Ir4Pb3Ge (Pmm2)

Ir4Pb3Ge was built from IrGe (Pnma) by replacing 75% of the Ge by Pb in an ordered pattern.

r2SCAN: meta-GGA DFT (VASP), gave the structure
PBEsol: plane-wave DFT (GPAW), relaxed for itself
PET-OMAD-S: machine-learned potential, relaxed for itself

Computing times, on virtual CPUs of a shared Intel Xeon server
Method | k-points | One run
r2SCAN (VASP) | 7×11×6 | not given
r2SCAN (GPAW) | 7×11×6 | 7.1 min on 8 CPUs
PBEsol (GPAW) | 7×11×6 | 1.9 min on 8 CPUs
r2SCAN-L (VASP) | 7×11×6 | not given
PET-OMAD-S | n/a | under 1 s on 1 CPU
One run is the wall time to compute the 8-atom cell from scratch, at fixed geometry with those k-points, plus any analysis of its bands, orbitals and charges, which differs between methods.

The density of states is a broadened average over interpolated bands, and can be 20% or more from the value at the Fermi level itself.

The crystal is orthorhombic (Pmm2). Its primitive cell in extended XYZ format, in Å:
8
Lattice="5.7322 0 -0.0001 0 4.0057 0 0.0001 0 6.9255" pbc="T T T"
Pb 4.299 1.001 0.633
Pb 4.299 3.004 4.018
Pb 1.433 1.001 2.938
Ge 1.433 3.004 6.297
Ir 2.781 1.001 5.338
Ir 2.777 3.004 1.57
Ir 0.089 3.004 1.57
Ir 0.085 1.001 5.338

Method | Formation energy (eV/atom) | Volume per atom (Å³) | Density of states within 0.4 eV of E_F (states/eV per atom)
r2SCAN | 0.099 | 19.88 | 0.39
PBEsol | 0.172 | 19.44 | 0.42
PET-OMAD-S | 0.204 | 19.55 | n/a

It has no band gap in r2SCAN, and the states at the Fermi level are mainly Ir d.

At 0 K, PET-OMAD-S finds it unstable against strain. In r2SCAN it is unstable against its elements.